Relaxed structures: CaNi2As2

Films of CaNi2As2 with (100) faces were cut to different thicknesses. Each has the bulk's composition, and bare surfaces. Indices refer to the conventional cell of the ordered crystal (I4/mmm). The in-plane lattice was held at the bulk's, and all atoms relaxed.

The (100) surface of CaNi2As2 (I4/mmm), 4.1 Å film, relaxed in PBE (Quantum ESPRESSO):
10
Lattice="10.0218 0 0 0 4.1033 0 0 0 15.0508" pbc="T T F"
As 2.061 2.052 5.963
As 7.96 2.052 5.963
Ni 2.675 0 6.787
Ni 7.347 0 6.787
Ca 5.011 2.052 7.39
Ca 0 0 7.661
Ni 2.336 2.052 8.264
Ni 7.685 2.052 8.264
As 2.949 0 9.088
As 7.072 0 9.088

The (100) surface of CaNi2As2 (I4/mmm), 6.2 Å film, relaxed in PBE (Quantum ESPRESSO):
15
Lattice="10.0218 0 0 0 4.1033 0 0 0 17.1017" pbc="T T F"
As 1.321 2.052 6.323
As 8.7 2.052 6.323
Ca 5.011 2.052 6.63
Ni 2.287 0 6.736
Ni 7.735 0 6.736
Ca 0 0 8.551
As 3.655 0 8.551
As 6.367 0 8.551
Ni 2.426 2.052 8.551
Ni 7.595 2.052 8.551
Ni 2.287 0 10.366
Ni 7.735 0 10.366
Ca 5.011 2.052 10.472
As 1.321 2.052 10.779
As 8.7 2.052 10.779

The (100) surface of CaNi2As2 (I4/mmm), 8.2 Å film, relaxed in PBE (Quantum ESPRESSO):
20
Lattice="10.0218 0 0 0 4.1033 0 0 0 19.1525" pbc="T T F"
As 1.382 2.052 6.224
As 8.64 2.052 6.224
Ni 2.313 0 6.746
Ni 7.709 0 6.746
Ca 5.011 2.052 6.694
Ni 2.507 2.052 8.329
Ni 7.515 2.052 8.329
Ca 0 0 8.472
As 3.636 0 8.649
As 6.386 0 8.649
As 1.375 2.052 10.503
As 8.647 2.052 10.503
Ca 5.011 2.052 10.68
Ni 2.504 0 10.823
Ni 7.517 0 10.823
Ni 2.698 2.052 12.407
Ni 7.324 2.052 12.407
Ca 0 0 12.459
As 3.629 0 12.929
As 6.392 0 12.929
